Computed properties of BaSrMg2Zn2N4 (Amm2)

This crystal was built from SrCaZnN2 (I4mm) by replacing 50% of the Sr by Ba in an ordered pattern, then replacing Ca by Mg.

Our DFT code relaxed the cell in r2SCAN, with our DFT code's soft PAW datasets, plane waves to 500 eV, Gaussian smearing of 0.1 eV. A copy was also relaxed with PBEsol (our DFT code) and the machine-learned potential PET-MAD-S 1.6.

Computing times, on virtual CPUs of a shared AMD EPYC server
Method | k-points | One run
r2SCAN (our DFT code) | 6×6×6 | 86 s on 1 CPU
r2SCAN (VASP) | 6×6×6 | not given
PBEsol (our DFT code) | 6×6×6 | 59 s on 1 CPU
TM (VASP) | 6×6×6 | not given
HSE06 (VASP) | 6×6×6 | not given
PET-MAD-S 1.6 | n/a | under 1 s on 1 CPU
One run is the wall time to compute the 10-atom cell from scratch, at fixed geometry with those k-points, plus any analysis of its bands, orbitals and charges, which differs between methods. HSE06 (VASP) takes its exact exchange from every second k-point along each axis.

A machine-learned potential finds that this structure, once disturbed, distorts and gains at least 157 meV per atom. The density of states is a broadened average over interpolated bands, and can be 20% or more from the value at the Fermi level itself.

The crystal is orthorhombic (Amm2). Its primitive cell in POSCAR format:
BaSrMg2Zn2N4
1.0
3.7811 3.7811 0
3.7828 -3.7828 0
-1.8906 -1.8906 -6.127
N Mg Zn Ba Sr
4 2 2 1 1
Direct
0.4968 0 0.9935
0.9943 0.5 0.9885
0.2012 0 0.4024
0.6979 0.5 0.3958
0.1645 0.5 0.3289
0.665 0 0.3301
0.3478 0 0.6955
0.845 0.5 0.6899
0.9945 0 0.9891
0.5019 0.5 0.0037

Property | Method and value
Formation energy (eV/atom) | r2SCAN gives −0.321, PBEsol gives −0.282, PET-MAD-S 1.6 gives −0.372
Volume per atom (Å³) | r2SCAN gives 17.53, PBEsol gives 17.15, PET-MAD-S 1.6 gives 17.41
Density of states at E_F (states/eV per atom) | r2SCAN gives 0.09, PBEsol gives 0.14
Highest phonon at Γ (cm⁻¹) | PBEsol gives 727, PET-MAD-S 1.6 gives 764

It has no band gap in r2SCAN, and the states at the Fermi level are mainly N p.

At 0 K, PBEsol finds it unstable, with imaginary vibration at the zone centre (down to 215i cm⁻¹).